Relaxed structures from a DFT study of interstitial Ru in As2Se3 (C2/m)

They can include metastable forms and reference structures, such as a clean host or a free molecule. Learned potentials proposed many of the starting structures, and made any amorphous part.

A periodic cell (As20RuSe30, charge -2), relaxed in r2SCAN+rVV10:
51
Lattice="-0.8078 0 9.4708 6.8407 -9.333 0.0162 6.8407 9.333 0.0162" pbc="T T T"
Se 5.059 -1.886 0.228
Se 5.099 1.792 0.226
Se 4.954 -5.701 0.377
Se 11.809 0.13 0.4
Se 5.044 5.885 0.638
As 9.437 -3.631 1.281
As 2.469 -1.9 1.329
As 2.834 1.984 1.262
As 9.475 0.048 1.444
As 9.484 3.621 1.381
Se 6.851 -3.604 2.395
Se 6.943 0.019 2.555
Se 7.117 7.382 2.639
Se 6.974 3.684 2.699
Se 7.3 -7.362 3.119
Se 10.122 1.824 3.174
Se 3.705 3.886 3.179
Se 3.388 -3.789 3.257
Se 10.01 -1.84 3.274
Se 3.614 0.027 3.504
As 7.656 -1.96 3.879
As 7.959 5.618 4.034
As 7.714 1.819 4.094
As 8.421 -5.505 4.311
As 1.394 0.202 4.528
As 4.991 1.498 4.927
As 4.669 -5.603 5.388
As 4.766 -2.025 5.407
As 11.584 0.068 5.491
As 5.176 5.887 5.515
Ru 3.596 3.202 5.711
Se 9.714 -3.663 6.268
Se 2.524 -1.976 6.346
Se 9.335 -0.037 6.327
Se 9.276 3.729 6.275
Se 1.911 1.651 6.468
Se 5.693 -0.141 6.685
Se 5.928 3.948 6.729
Se 5.757 -3.868 6.783
Se 5.546 -7.407 6.87
Se 5.962 7.78 6.888
As 3.237 -0.103 8.089
As 9.956 1.883 8.069
As 3.665 3.737 8.111
As 3.396 -3.71 8.344
As 10.358 -1.821 8.469
Se 7.925 -1.914 9.109
Se 8.008 -5.673 9.156
Se 7.675 1.905 9.219
Se 0.966 0.016 9.279
Se 7.815 5.682 9.251

A periodic cell (As20RuSe30, charge +3, net moment 1 μB), relaxed in r2SCAN+rVV10 with forces of up to 0.18 eV/Å left:
51
Lattice="-0.8078 0 9.4708 6.8407 -9.333 0.0162 6.8407 9.333 0.0162" pbc="T T T"
Se 4.941 -5.718 0.339
Se 4.955 -1.71 0.331
Se 11.962 -0.021 0.396
Se 5.122 1.927 0.368
Se 4.972 5.618 0.361
As 7.213 -3.73 0.525
As 2.644 -1.889 1.302
As 9.469 3.787 1.324
As 9.584 0.137 1.5
As 2.747 1.761 1.493
Ru 9.577 -3.716 1.619
Se 7.067 3.807 2.706
Se 7.077 7.43 2.711
Se 7.236 -7.503 2.888
Se 7.327 -3.723 2.887
Se 7.233 0.065 2.889
Se 3.472 -3.718 3.037
Se 10.366 -1.952 3.184
Se 3.481 -0.084 3.193
Se 10.31 1.988 3.203
Se 3.526 3.856 3.169
As 1.23 -0.11 4.13
As 8.059 2.01 4.141
As 8.09 5.617 4.076
As 8.313 -5.875 4.479
As 8.321 -1.551 4.493
As 4.943 -5.6 5.433
As 4.943 -1.835 5.428
As 11.796 0.038 5.366
As 4.945 1.86 5.353
As 4.778 5.623 5.354
Se 9.454 0.05 6.088
Se 2.61 1.859 6.078
Se 9.449 -3.71 6.334
Se 2.679 -1.88 6.278
Se 9.518 3.776 6.299
Se 5.953 -3.717 6.695
Se 5.893 -7.476 6.796
Se 5.891 0.037 6.797
Se 5.766 3.74 6.798
Se 5.774 7.497 6.791
As 3.244 -3.72 7.989
As 10.372 -1.895 8.237
As 3.541 3.797 8.214
As 3.396 0.084 8.345
As 10.239 1.816 8.37
Se 7.862 5.62 9.071
Se 1.038 0.144 9.222
Se 7.876 1.758 9.233
Se 7.953 -5.572 9.413
Se 7.96 -1.868 9.405

A periodic cell (As20RuSe30, charge +1, net moment 1 μB), relaxed in r2SCAN+rVV10:
51
Lattice="-0.8078 0 9.4708 6.8407 -9.333 0.0162 6.8407 9.333 0.0162" pbc="T T T"
Se 11.912 0.006 0.174
Se 5.016 -5.649 0.277
Se 5.102 -1.94 0.253
Se 4.967 1.935 0.341
Se 4.961 5.66 0.361
As 9.491 -3.543 0.979
As 9.517 3.679 1.244
As 9.57 0.117 1.277
As 2.785 -1.939 1.392
As 2.629 1.846 1.373
Se 7.028 0.023 2.558
Se 7.038 -7.522 2.732
Se 6.764 -3.841 2.724
Se 7.283 7.435 2.714
Se 7.098 3.722 2.789
Se 10.278 1.752 3.144
Se 3.55 -3.759 3.205
Se 3.512 0.067 3.181
Se 11.083 -1.861 3.273
Se 3.409 3.595 3.297
Ru 9.26 -3.398 3.376
As 8.013 1.808 4.029
As 7.502 -1.884 4.064
As 1.261 -0.005 4.077
As 7.935 -5.637 4.152
As 8.198 5.5 4.181
As 11.661 -0.328 5.127
As 4.938 -5.619 5.45
As 4.859 -1.834 5.392
As 5.141 5.477 5.449
As 4.808 1.883 5.515
Se 9.607 -3.708 5.917
Se 9.492 -0.108 6.157
Se 9.481 3.694 6.15
Se 2.579 -1.834 6.338
Se 2.56 1.859 6.416
Se 5.811 -3.674 6.745
Se 5.885 7.404 6.73
Se 5.82 0.01 6.787
Se 5.841 -7.295 6.972
Se 5.815 3.629 7.022
As 10.184 -1.753 7.946
As 3.379 -3.678 8.144
As 10.446 1.893 8.102
As 3.265 -0.04 8.158
As 3.392 3.674 8.256
Se 7.84 -1.818 8.902
Se 1.007 -0.06 9.193
Se 7.88 5.591 9.244
Se 7.795 -5.476 9.299
Se 7.838 1.816 9.254
